Relaxed structures: HfZrO4

Hydrostatic pressure was applied to HfZrO4. The atoms and the lattice relaxed at each pressure.

HfZrO4 (P-4m2), at 4 GPa, relaxed in PBEsol (VASP):
{"group": "P-4m2", "cell": {"a": 3.551, "c": 5.107}, "sites": [["Hf", "1c", 0.5, 0.5, 0.5], ["O", "2g", 0, 0.5, 0.2952], ["O", "2g", 0, 0.5, 0.791], ["Zr", "1a", 0, 0, 0]]}

HfZrO4 (P-4m2), at 8 GPa, relaxed in PBEsol (VASP):
{"group": "P-4m2", "cell": {"a": 3.534, "c": 5.065}, "sites": [["Hf", "1c", 0.5, 0.5, 0.5], ["O", "2g", 0, 0.5, 0.291], ["O", "2g", 0, 0.5, 0.7868], ["Zr", "1a", 0, 0, 0]]}

HfZrO4 (P-4m2), at 12 GPa, relaxed in PBEsol (VASP):
{"group": "P-4m2", "cell": {"a": 3.518, "c": 5.028}, "sites": [["Hf", "1c", 0.5, 0.5, 0.5], ["O", "2g", 0, 0.5, 0.2871], ["O", "2g", 0, 0.5, 0.7829], ["Zr", "1a", 0, 0, 0]]}

HfZrO4 (P-4m2), at 16 GPa, relaxed in PBEsol (VASP):
{"group": "P-4m2", "cell": {"a": 3.503, "c": 4.996}, "sites": [["Hf", "1c", 0.5, 0.5, 0.5], ["O", "2g", 0, 0.5, 0.2833], ["O", "2g", 0, 0.5, 0.7792], ["Zr", "1a", 0, 0, 0]]}
